Relaxed structures: Co

In pure Co, one Co atom in 27 was replaced by Be, Ca or Sc. All runs used one cell of 27 atoms, in which the atoms and the lattice relaxed.

Co (Fm-3m), spin-polarized, relaxed in GAM (VASP):
{"group": "Fm-3m", "cell": {"a": 3.541}, "sites": [["Co", "4a", 0, 0, 0]]}

Be substituting for Co in Co (Fm-3m), 1 in 27, spin-polarized, relaxed in PBEsol (our DFT code):
{"group": "Fm-3m", "cell": {"a": 10.366}, "sites": [["Be", "4a", 0, 0, 0], ["Co", "24e", 0, 0, 0.3333], ["Co", "32f", 0.1667, 0.1667, 0.3333], ["Co", "48h", 0, 0.1667, 0.1667]]}

Be substituting for Co in Co (Fm-3m), 1 in 27, spin-polarized, relaxed in GAM (VASP):
{"group": "Fm-3m", "cell": {"a": 10.588}, "sites": [["Be", "4a", 0, 0, 0], ["Co", "24e", 0, 0, 0.3336], ["Co", "32f", 0.1666, 0.1666, 0.3334], ["Co", "48h", 0, 0.1664, 0.1664]]}

Be substituting for Co in Co (Fm-3m), 1 in 27, spin-polarized, relaxed in r2SCAN (our DFT code):
{"group": "Fm-3m", "cell": {"a": 10.502}, "sites": [["Be", "4a", 0, 0, 0], ["Co", "24e", 0, 0, 0.3335], ["Co", "32f", 0.1668, 0.1668, 0.3332], ["Co", "48h", 0, 0.1664, 0.1664]]}

Ca substituting for Co in Co (Fm-3m), 1 in 27, spin-polarized, relaxed in PBEsol (our DFT code):
{"group": "Fm-3m", "cell": {"a": 10.532}, "sites": [["Ca", "4a", 0, 0, 0], ["Co", "24e", 0, 0, 0.3303], ["Co", "32f", 0.1671, 0.1671, 0.3329], ["Co", "48h", 0, 0.174, 0.174]]}

Ca substituting for Co in Co (Fm-3m), 1 in 27, spin-polarized, relaxed in GAM (VASP):
{"group": "Fm-3m", "cell": {"a": 10.785}, "sites": [["Ca", "4a", 0, 0, 0], ["Co", "24e", 0, 0, 0.3318], ["Co", "32f", 0.167, 0.167, 0.333], ["Co", "48h", 0, 0.1738, 0.1738]]}

Ca substituting for Co in Co (Fm-3m), 1 in 27, spin-polarized, relaxed in r2SCAN (our DFT code):
{"group": "Fm-3m", "cell": {"a": 10.677}, "sites": [["Ca", "4a", 0, 0, 0], ["Co", "24e", 0, 0, 0.3311], ["Co", "32f", 0.1675, 0.1675, 0.3325], ["Co", "48h", 0, 0.1733, 0.1733]]}

Sc substituting for Co in Co (Fm-3m), 1 in 27, spin-polarized, relaxed in PBEsol (our DFT code):
{"group": "Fm-3m", "cell": {"a": 10.484}, "sites": [["Co", "24e", 0, 0, 0.3311], ["Co", "32f", 0.1671, 0.1671, 0.3329], ["Co", "48h", 0, 0.1719, 0.1719], ["Sc", "4a", 0, 0, 0]]}

Sc substituting for Co in Co (Fm-3m), 1 in 27, spin-polarized, relaxed in GAM (VASP):
{"group": "Fm-3m", "cell": {"a": 10.727}, "sites": [["Co", "24e", 0, 0, 0.3318], ["Co", "32f", 0.1671, 0.1671, 0.3329], ["Co", "48h", 0, 0.1719, 0.1719], ["Sc", "4a", 0, 0, 0]]}

Sc substituting for Co in Co (Fm-3m), 1 in 27, spin-polarized, relaxed in r2SCAN (our DFT code):
{"group": "Fm-3m", "cell": {"a": 10.631}, "sites": [["Co", "24e", 0, 0, 0.3315], ["Co", "32f", 0.1675, 0.1675, 0.3325], ["Co", "48h", 0, 0.1714, 0.1714], ["Sc", "4a", 0, 0, 0]]}
